Relaxed structures: WO3

In WO3, every O atom was replaced by S or Se. Each began in the structure of WO3, and the atoms and the lattice relaxed within its symmetry.

WO3 (P-421m), relaxed in revPBE (GPAW):
{"group": "P-42_1m", "cell": {"a": 7.668, "c": 3.96}, "sites": [["O", "4e", 0.2442, 0.7442, 0.504], ["O", "8f", 0.0042, 0.251, 0.005], ["W", "4e", 0.2309, 0.7309, 0.0581]]}

WO3 (P-421m), relaxed in SCAN (VASP):
{"group": "P-42_1m", "cell": {"a": 7.561, "c": 3.898}, "sites": [["O", "4e", 0.2441, 0.7441, 0.5119], ["O", "8f", 0.0059, 0.2508, 0.0049], ["W", "4e", 0.2315, 0.7315, 0.0605]]}

WSe3 (P-421m), relaxed in r2SCAN (VASP):
{"group": "P-42_1m", "cell": {"a": 12.623, "c": 3.936}, "sites": [["Se", "4e", 0.15, 0.35, 0.4959], ["Se", "8f", 0.0941, 0.798, 0.0043], ["W", "4e", 0.23, 0.27, 0.9958]]}

WSe3 (P-421m), relaxed in SCAN (VASP):
{"group": "P-42_1m", "cell": {"a": 12.489, "c": 3.924}, "sites": [["Se", "4e", 0.1477, 0.3523, 0.4972], ["Se", "8f", 0.0944, 0.7999, 0.0023], ["W", "4e", 0.2282, 0.2718, 0.9971]]}
